Relaxed structures: Ga3PAsSb

One point defect at a time was put into Ga3PAsSb: As vacancy; Sb vacancy. The perfect cell has 24 atoms. Its lattice was held, and the atoms relaxed.

A neutral As vacancy in Ga3PAsSb (P3m1), 24-atom cell, relaxed in PBEsol (VASP):
{"group": "P3m1", "cell": {"a": 8.115, "c": 9.966}, "sites": [["As", "3d", 0.0041, 0.502, 0.6682], ["Ga", "1a", 0, 0, 0.7312], ["Ga", "1b", "1/3", "2/3", 0.5759], ["Ga", "1c", "2/3", "1/3", 0.2841], ["Ga", "3d", 0.0143, 0.5071, 0.9156], ["Ga", "3d", 0.1634, 0.3269, 0.2698], ["Ga", "3d", 0.3279, 0.164, 0.5964], ["P", "1b", "1/3", "2/3", 0.3341], ["P", "3d", 0.329, 0.1645, 0.3551], ["Sb", "1c", "2/3", "1/3", 0.0137], ["Sb", "3d", 0.1387, 0.2774, 0.9963]]}

A neutral Sb vacancy in Ga3PAsSb (P3m1), 24-atom cell, relaxed in PBEsol (VASP):
{"group": "P3m1", "cell": {"a": 8.115, "c": 9.966}, "sites": [["As", "1c", "2/3", "1/3", 0.6574], ["As", "3d", 0.1694, 0.3388, 0.6618], ["Ga", "1a", 0, 0, 0.5871], ["Ga", "1b", "1/3", "2/3", 0.303], ["Ga", "1c", "2/3", "1/3", 0.9091], ["Ga", "3d", 0.0011, 0.5005, 0.5748], ["Ga", "3d", 0.202, 0.404, 0.9103], ["Ga", "3d", 0.3258, 0.1629, 0.2583], ["P", "1a", 0, 0, 0.3448], ["P", "3d", 0.5019, 0.0039, 0.3339], ["Sb", "3d", 0.3193, 0.1597, 0.9924]]}
